Relaxed structures: GaAlBAs3

Biaxial strain was applied to GaAlBAs3 in the (11-20) plane. Positive strain is tensile. Indices refer to the conventional cell of the ordered crystal (P3m1). The atoms and the rest of the lattice relaxed, so that the only stress is the imposed one.

GaAlBAs3 (P3m1), relaxed in PBEsol (VASP):
{"group": "P3m1", "cell": {"a": 3.795, "c": 9.476}, "sites": [["Al", "1c", "2/3", "1/3", 0.6762], ["As", "1a", 0, 0, 0.7767], ["As", "1b", "1/3", "2/3", 0.0625], ["As", "1c", "2/3", "1/3", 0.4188], ["B", "1a", 0, 0, 0.9958], ["Ga", "1b", "1/3", "2/3", 0.32]]}

GaAlBAs3 (P3m1), relaxed in LDA (SIESTA):
{"group": "P3m1", "cell": {"a": 3.784, "c": 9.44}, "sites": [["Al", "1c", "2/3", "1/3", 0.6762], ["As", "1a", 0, 0, 0.7759], ["As", "1b", "1/3", "2/3", 0.0626], ["As", "1c", "2/3", "1/3", 0.4192], ["B", "1a", 0, 0, 0.9958], ["Ga", "1b", "1/3", "2/3", 0.3202]]}

GaAlBAs3 (P3m1), +1% biaxial strain in the (11-20) plane, relaxed in PBEsol (VASP):
{"group": "Cm", "cell": {"a": 6.639, "b": 3.774, "c": 9.571, "beta": 90.0}, "sites": [["Al", "2a", 0.3322, 0, 0.3238], ["As", "2a", 0.0007, 0, 0.2229], ["As", "2a", 0.1665, 0.5, 0.9375], ["As", "2a", 0.3341, 0, 0.5808], ["B", "2a", 0.0008, 0, 0.0048], ["Ga", "2a", 0.1656, 0.5, 0.6802]]}

GaAlBAs3 (P3m1), +1% biaxial strain in the (11-20) plane, relaxed in WC (GPAW):
{"group": "Cm", "cell": {"a": 6.653, "b": 3.781, "c": 9.593, "beta": 90.0}, "sites": [["Al", "2a", 0.3321, 0, 0.3232], ["As", "2a", 0.0007, 0, 0.223], ["As", "2a", 0.1665, 0.5, 0.9383], ["As", "2a", 0.3342, 0, 0.5796], ["B", "2a", 0.0009, 0, 0.0055], ["Ga", "2a", 0.1656, 0.5, 0.6804]]}

GaAlBAs3 (P3m1), +1% biaxial strain in the (11-20) plane, relaxed in LDA (SIESTA):
{"group": "Cm", "cell": {"a": 6.62, "b": 3.764, "c": 9.534, "beta": 90.0}, "sites": [["Al", "2a", 0.3321, 0, 0.3238], ["As", "2a", 0.0006, 0, 0.2238], ["As", "2a", 0.1666, 0.5, 0.9372], ["As", "2a", 0.3342, 0, 0.5805], ["B", "2a", 0.0007, 0, 0.0048], ["Ga", "2a", 0.1657, 0.5, 0.68]]}

GaAlBAs3 (P3m1), +2% biaxial strain in the (11-20) plane, relaxed in PBEsol (VASP):
{"group": "Cm", "cell": {"a": 6.705, "b": 3.755, "c": 9.666, "beta": 90.0}, "sites": [["Al", "2a", 0.3314, 0, 0.3237], ["As", "2a", 0.0015, 0, 0.2226], ["As", "2a", 0.1662, 0.5, 0.9374], ["As", "2a", 0.3346, 0, 0.5806], ["B", "2a", 0.0018, 0, 0.0054], ["Ga", "2a", 0.1645, 0.5, 0.6803]]}

GaAlBAs3 (P3m1), +2% biaxial strain in the (11-20) plane, relaxed in WC (GPAW):
{"group": "Cm", "cell": {"a": 6.719, "b": 3.761, "c": 9.688, "beta": 90.0}, "sites": [["Al", "2a", 0.3312, 0, 0.3232], ["As", "2a", 0.0015, 0, 0.2226], ["As", "2a", 0.1662, 0.5, 0.9383], ["As", "2a", 0.3347, 0, 0.5793], ["B", "2a", 0.002, 0, 0.006], ["Ga", "2a", 0.1644, 0.5, 0.6806]]}

GaAlBAs3 (P3m1), +2% biaxial strain in the (11-20) plane, relaxed in LDA (SIESTA):
{"group": "Cm", "cell": {"a": 6.686, "b": 3.746, "c": 9.628, "beta": 90.0}, "sites": [["Al", "2a", 0.3313, 0, 0.3237], ["As", "2a", 0.0014, 0, 0.2235], ["As", "2a", 0.1664, 0.5, 0.9371], ["As", "2a", 0.3347, 0, 0.5802], ["B", "2a", 0.0016, 0, 0.0054], ["Ga", "2a", 0.1647, 0.5, 0.6801]]}

GaAlBAs3 (P3m1), +3% biaxial strain in the (11-20) plane, relaxed in PBEsol (VASP):
{"group": "Cm", "cell": {"a": 6.77, "b": 3.737, "c": 9.761, "beta": 90.0}, "sites": [["Al", "2a", 0.3306, 0, 0.3235], ["As", "2a", 0.0023, 0, 0.2222], ["As", "2a", 0.1658, 0.5, 0.9375], ["As", "2a", 0.3351, 0, 0.5803], ["B", "2a", 0.0029, 0, 0.0059], ["Ga", "2a", 0.1633, 0.5, 0.6806]]}

GaAlBAs3 (P3m1), +3% biaxial strain in the (11-20) plane, relaxed in WC (GPAW):
{"group": "Cm", "cell": {"a": 6.784, "b": 3.742, "c": 9.783, "beta": 90.0}, "sites": [["Al", "2a", 0.3305, 0, 0.323], ["As", "2a", 0.0023, 0, 0.2222], ["As", "2a", 0.1658, 0.5, 0.9383], ["As", "2a", 0.3351, 0, 0.5791], ["B", "2a", 0.0032, 0, 0.0065], ["Ga", "2a", 0.1631, 0.5, 0.6808]]}

GaAlBAs3 (P3m1), +3% biaxial strain in the (11-20) plane, relaxed in LDA (SIESTA):
{"group": "Cm", "cell": {"a": 6.752, "b": 3.729, "c": 9.723, "beta": 90.0}, "sites": [["Al", "2a", 0.3306, 0, 0.3236], ["As", "2a", 0.0022, 0, 0.2232], ["As", "2a", 0.166, 0.5, 0.9371], ["As", "2a", 0.335, 0, 0.58], ["B", "2a", 0.0026, 0, 0.006], ["Ga", "2a", 0.1636, 0.5, 0.6802]]}

GaAlBAs3 (P3m1), +3% biaxial strain in the (11-20) plane, other dimensions held, relaxed in PBEsol (VASP):
{"group": "Cm", "cell": {"a": 6.77, "b": 3.795, "c": 9.761, "beta": 90.0}, "sites": [["Al", "2a", 0.3316, 0, 0.323], ["As", "2a", 0.0016, 0, 0.2228], ["As", "2a", 0.1659, 0.5, 0.9375], ["As", "2a", 0.3344, 0, 0.5806], ["B", "2a", 0.0021, 0, 0.0062], ["Ga", "2a", 0.1644, 0.5, 0.6799]]}

GaAlBAs3 (P3m1), +3% biaxial strain in the (11-20) plane, other dimensions held, relaxed in WC (GPAW):
{"group": "Cm", "cell": {"a": 6.784, "b": 3.803, "c": 9.783, "beta": 90.0}, "sites": [["Al", "2a", 0.3316, 0, 0.3226], ["As", "2a", 0.0016, 0, 0.2228], ["As", "2a", 0.1659, 0.5, 0.9383], ["As", "2a", 0.3343, 0, 0.5795], ["B", "2a", 0.0022, 0, 0.0068], ["Ga", "2a", 0.1643, 0.5, 0.68]]}

GaAlBAs3 (P3m1), +3% biaxial strain in the (11-20) plane, other dimensions held, relaxed in LDA (SIESTA):
{"group": "Cm", "cell": {"a": 6.752, "b": 3.784, "c": 9.723, "beta": 90.0}, "sites": [["Al", "2a", 0.3316, 0, 0.3231], ["As", "2a", 0.0015, 0, 0.2237], ["As", "2a", 0.1662, 0.5, 0.9371], ["As", "2a", 0.3343, 0, 0.5803], ["B", "2a", 0.0019, 0, 0.0062], ["Ga", "2a", 0.1645, 0.5, 0.6795]]}
